Relaxed structures: Y15RuO24

A second Ru atom was put on Y sites at different distances from the first, in Ru-doped Y2O3. All runs used one cell of 40 atoms, in which the atoms and the lattice relaxed.

Y15RuO24 (R-3), spin-polarized, relaxed in r2SCAN:
{"group": "R-3", "cell": {"a": 14.895, "c": 9.156}, "sites": [["O", "18f", 0.0014, 0.271, 0.2425], ["O", "18f", 0.0071, 0.4813, 0.2523], ["O", "18f", 0.0663, 0.1642, 0.8933], ["O", "18f", 0.0688, 0.9232, 0.3881], ["Ru", "3b", 0, 0, 0.5], ["Y", "9d", 0, 0.5, 0.5], ["Y", "18f", 0.0127, 0.7759, 0.5206], ["Y", "18f", 0.0717, 0.1755, 0.1475]]}

Y15RuO24 (R-3), spin-polarized, relaxed in PBEsol:
{"group": "R-3", "cell": {"a": 14.8, "c": 9.097}, "sites": [["O", "18f", 0.0014, 0.2709, 0.2427], ["O", "18f", 0.0069, 0.4812, 0.2522], ["O", "18f", 0.0665, 0.1643, 0.8935], ["O", "18f", 0.0687, 0.9233, 0.3884], ["Ru", "3b", 0, 0, 0.5], ["Y", "9d", 0, 0.5, 0.5], ["Y", "18f", 0.0129, 0.7761, 0.5206], ["Y", "18f", 0.0717, 0.1755, 0.1475]]}

Y7RuO12 (P1), close pair, spin-polarized, relaxed in r2SCAN:
40
Lattice="-5.2813 5.2334 5.3025 5.2063 -5.2368 5.2306 5.2603 5.216 -5.3057" pbc="T T T"
Y 4.943 5.214 -2.67
O 6.48 1.692 -1.363
O 4.1 3.654 -1.287
O 3.647 6.483 -1.193
O 1.633 1.161 -1.099
Y 7.881 0.357 -0.076
Y 2.617 4.904 -0.004
Y 5.222 2.564 0.281
Y 0.066 7.859 0.365
O 3.571 1.125 1.059
O 1.097 3.688 1.248
O 1.674 6.546 1.226
O -1.134 1.616 1.281
O 6.459 1.089 1.53
O 1.368 -1.062 1.58
O 3.96 4.003 1.567
O -1.249 6.364 1.569
Y 4.791 -0.073 2.547
Ru 2.583 -2.583 2.6
Y 2.559 2.572 2.591
Y -2.634 2.645 2.674
Y 0.346 5.274 2.655
Y -2.614 7.803 2.674
O 6.449 -1.183 3.607
O 3.903 6.39 3.569
O 1.208 1.177 3.71
O -1.332 4.241 3.754
O 4.097 1.549 3.941
O 3.521 -1.326 4.005
O 6.405 3.616 4.001
O 1.545 3.972 4.11
Y 5.202 -2.651 4.849
Y -0.091 2.645 4.965
Y 2.573 0.312 5.231
Ru -2.678 4.826 5.317
O 1.532 -1.261 6.417
O 3.634 3.955 6.388
O -1.455 3.521 6.535
O 1.076 1.601 6.551
Y 0.283 -0.007 7.919

Y7RuO12 (P1), close pair, spin-polarized, relaxed in PBEsol:
40
Lattice="-5.2415 5.1948 5.2799 5.154 -5.1939 5.191 5.2313 5.1838 -5.2788" pbc="T T T"
Y 4.917 5.179 -2.652
O 6.418 1.676 -1.348
O 4.072 3.64 -1.283
O 3.636 6.443 -1.194
O 1.212 8.806 -1.21
O 1.624 1.146 -1.095
Y 7.818 0.367 -0.086
Y 2.6 4.874 -0.009
Y 5.179 2.542 0.277
Y 0.076 7.797 0.366
O 3.534 1.115 1.047
O 1.091 3.668 1.237
O 1.667 6.501 1.215
O -1.123 1.6 1.276
O 6.411 1.085 1.522
O 1.407 -1.078 1.604
O 3.926 3.979 1.554
O -1.238 6.325 1.555
Y 4.743 -0.077 2.529
Ru 2.545 -2.545 2.581
Y 2.538 2.556 2.568
Y 0.352 5.246 2.64
Y -2.61 2.628 2.656
Y -2.584 7.743 2.668
O 3.852 6.371 3.526
O 6.397 -1.174 3.573
O 1.197 1.177 3.69
O -1.325 4.225 3.722
O 4.072 1.545 3.909
O 3.505 -1.299 3.996
O 1.536 3.943 4.086
Y 5.156 -2.627 4.812
Y -0.092 2.636 4.927
Y 2.548 0.311 5.199
Ru -2.659 4.768 5.297
O 3.621 3.934 6.349
O 1.498 -1.245 6.381
O 1.05 1.602 6.516
O -1.499 3.514 6.471
Y 0.264 0.002 7.868

Y7RuO12 (P1), middle pair, spin-polarized, relaxed in r2SCAN:
40
Lattice="-5.2364 5.2349 5.2467 5.2035 -5.282 5.2609 5.2289 5.2744 -5.2937" pbc="T T T"
Y 2.639 2.663 -2.64
Ru 7.782 2.669 -2.643
Ru 4.881 5.224 -2.638
O 6.429 1.629 -1.305
O 4.2 3.736 -1.332
O 3.641 6.476 -1.27
O 1.575 1.276 -1.152
Y 7.885 0.353 -0.035
Y 2.643 4.961 -0.023
Y 5.257 2.628 0.279
Y -0.003 7.878 0.371
O 3.639 1.25 1.094
O 8.882 -1.231 1.202
O 1.118 3.723 1.222
O 1.671 6.596 1.2
O -0.985 1.524 1.271
O 6.485 1.112 1.536
O 3.948 4.068 1.559
O -1.26 6.379 1.556
O 1.231 -1.185 1.758
Y 4.84 -0.038 2.584
Y -2.58 2.588 2.614
Y 2.551 2.583 2.564
Y 0.353 5.274 2.635
O 3.872 6.49 3.49
O 1.118 1.073 3.59
O 6.463 -1.145 3.654
O -1.273 4.11 3.686
O 3.526 -1.339 4.02
O 4.023 1.549 3.975
O 6.306 3.62 3.978
O 1.594 3.942 4.115
Y 5.186 -2.63 4.871
Y -0.055 2.591 4.912
Y 2.535 0.281 5.193
Y -2.689 4.855 5.301
O 1.587 -1.297 6.431
O 1.125 1.565 6.492
O -1.252 3.575 6.538
Y 0.3 -0.019 7.87

Y7RuO12 (P1), middle pair, spin-polarized, relaxed in PBEsol:
40
Lattice="-5.2002 5.1977 5.205 5.1732 -5.2445 5.2248 5.1946 5.2388 -5.2517" pbc="T T T"
Y 2.624 2.643 -2.617
Ru 7.71 2.68 -2.619
Ru 4.857 5.182 -2.627
O 6.399 1.625 -1.305
O 4.187 3.716 -1.326
O 3.631 6.429 -1.27
O 1.569 1.265 -1.142
Y 7.843 0.355 -0.04
Y 2.628 4.931 -0.019
Y 5.228 2.612 0.276
Y -0.006 7.813 0.363
O 3.623 1.239 1.086
O 8.832 -1.219 1.201
O 1.113 3.698 1.216
O 1.646 6.548 1.179
O -0.954 1.493 1.272
O 6.453 1.106 1.522
O 3.924 4.037 1.547
O -1.259 6.33 1.538
O 1.199 -1.173 1.774
Y 2.534 2.565 2.542
Y 4.814 -0.037 2.57
Y -2.561 2.572 2.593
Y 0.352 5.24 2.611
O 3.852 6.453 3.467
O 6.433 -1.135 3.633
O 1.109 1.066 3.56
O -1.268 4.084 3.667
O 3.998 1.541 3.944
O 3.524 -1.325 4.003
O 6.273 3.593 3.953
O 1.583 3.915 4.089
Y 5.159 -2.611 4.835
Y -0.053 2.576 4.88
Y 2.515 0.275 5.149
Y -2.675 4.815 5.269
O 1.577 -1.29 6.388
O 1.12 1.556 6.45
O -1.253 3.546 6.502
Y 0.3 -0.016 7.815

Y7RuO12 (P-1), far pair, spin-polarized, relaxed in r2SCAN:
{"group": "P-1", "cell": {"a": 9.061, "b": 9.064, "c": 9.095, "alpha": 109.41, "beta": 109.42, "gamma": 109.43}, "sites": [["O", "2i", 0.0077, 0.0411, 0.2684], ["O", "2i", 0.0308, 0.4875, 0.7553], ["O", "2i", 0.0383, 0.2671, 0.0099], ["O", "2i", 0.232, 0.2755, 0.7446], ["O", "2i", 0.2337, 0.4573, 0.4675], ["O", "2i", 0.2427, 0.9715, 0.5098], ["O", "2i", 0.2725, 0.7393, 0.2315], ["O", "2i", 0.2803, 0.7888, 0.7427], ["O", "2i", 0.2893, 0.0072, 0.0437], ["O", "2i", 0.4537, 0.4623, 0.2426], ["O", "2i", 0.4635, 0.2447, 0.4562], ["O", "2i", 0.4897, 0.7657, 0.0325], ["Ru", "1d", 0.5, 0, 0], ["Ru", "1h", 0.5, 0.5, 0.5], ["Y", "1b", 0, 0, 0.5], ["Y", "1c", 0, 0.5, 0], ["Y", "2i", 0.0354, 0.7491, 0.782], ["Y", "2i", 0.2217, 0.9717, 0.2501], ["Y", "2i", 0.2531, 0.2137, 0.9708], ["Y", "2i", 0.2572, 0.7179, 0.4709], ["Y", "2i", 0.2895, 0.5396, 0.7501], ["Y", "2i", 0.4671, 0.2534, 0.7177]]}

Y7RuO12 (P-1), far pair, spin-polarized, relaxed in PBEsol:
{"group": "P-1", "cell": {"a": 9.001, "b": 9.002, "c": 9.035, "alpha": 109.43, "beta": 109.51, "gamma": 109.31}, "sites": [["O", "2i", 0.0066, 0.7888, 0.5434], ["O", "2i", 0.0279, 0.2568, 0.9899], ["O", "2i", 0.0408, 0.5078, 0.7687], ["O", "2i", 0.2111, 0.2201, 0.7572], ["O", "2i", 0.2322, 0.0104, 0.4677], ["O", "2i", 0.2453, 0.9632, 0.9565], ["O", "2i", 0.2609, 0.2279, 0.2687], ["O", "2i", 0.2669, 0.538, 0.5101], ["O", "2i", 0.2757, 0.7324, 0.2456], ["O", "2i", 0.4573, 0.7354, 0.9677], ["O", "2i", 0.4629, 0.954, 0.7429], ["O", "2i", 0.4868, 0.53, 0.2544], ["Ru", "1b", 0, 0, 0.5], ["Ru", "1d", 0.5, 0, 0], ["Y", "1c", 0, 0.5, 0], ["Y", "1h", 0.5, 0.5, 0.5], ["Y", "2i", 0.0283, 0.2783, 0.25], ["Y", "2i", 0.2131, 0.753, 0.4711], ["Y", "2i", 0.251, 0.4648, 0.7182], ["Y", "2i", 0.2533, 0.9671, 0.2181], ["Y", "2i", 0.2819, 0.2421, 0.0289], ["Y", "2i", 0.4605, 0.2105, 0.75]]}
